Crystal record: Ag3CuS2 (R-3m)

The starting structure is a calculated one from the Alexandria database (agm002181548).

The geometry is from PBEsol (our DFT code, 420 eV cutoff) under symmetry constraints. Single-point runs followed with the hybrid HSE06 (Quantum ESPRESSO). Values from the machine-learned potential PET-OMat-S and r2SCAN (our DFT code) follow a separate relaxation.

Computing times, on virtual CPUs of a shared AMD EPYC server
Method | k-points | One run
PBEsol (our DFT code) | 5×5×5 | 13 s on 1 CPU
r2SCAN (our DFT code) | 5×5×5 | 16 s on 1 CPU
SCAN+rVV10 (VASP) | 5×5×5 | not given
HSE06 (Quantum ESPRESSO) | 3×3×3 | not given
LC-ωPBE (VASP) | 3×3×3 | not given
PET-OMat-S | n/a | under 1 s on 1 CPU
One run is the wall time to compute the 6-atom cell from scratch, at fixed geometry with those k-points, plus any analysis of its bands, orbitals and charges, which differs between methods.

The formation energy's elemental references include the S8 molecule.

{"space_group": "R-3m (No. 166, hexagonal axes)", "abc_angstrom": [7.767, 7.767, 8.049], "angles": [90, 90, 120], "sites": [["S", "6c", 0, 0, 0.2397], ["Cu", "3b", 0, 0, 0.5], ["Ag", "9d", 0, 0.5, 0.5]]}

At 0 K, PBEsol finds almost no stiffness against one strain.

Band gap (eV): PBEsol gives 1.42, HSE06 gives 2.57, r2SCAN gives 1.68
Formation energy (eV/atom): PBEsol gives 0.007, PET-OMat-S gives −0.085, r2SCAN gives −0.111
Volume per atom (Å³): PBEsol gives 23.37, PET-OMat-S gives 24.94, r2SCAN gives 24.21
Bulk modulus (GPa): PET-OMat-S gives 47
Harmonic-mean electron mass (m_e): PBEsol gives 0.398, r2SCAN gives 0.396
Harmonic-mean hole mass (m_e): PBEsol gives 0.43, r2SCAN gives 0.55

In PBEsol the gap is direct; the valence edge is mainly Ag d, S p and Ag s; the conduction edge is mainly Ag s and S s. LC-ωPBE typically makes a semiconductor's gap 4.5 eV too wide. The hybrid LC-ωPBE in the program VASP disagrees on the band gap, giving 7.18 eV.

A sample of this composition has been made, with a cell that fits I41/amd (quoted by Pshenay-Severin et al., 2023).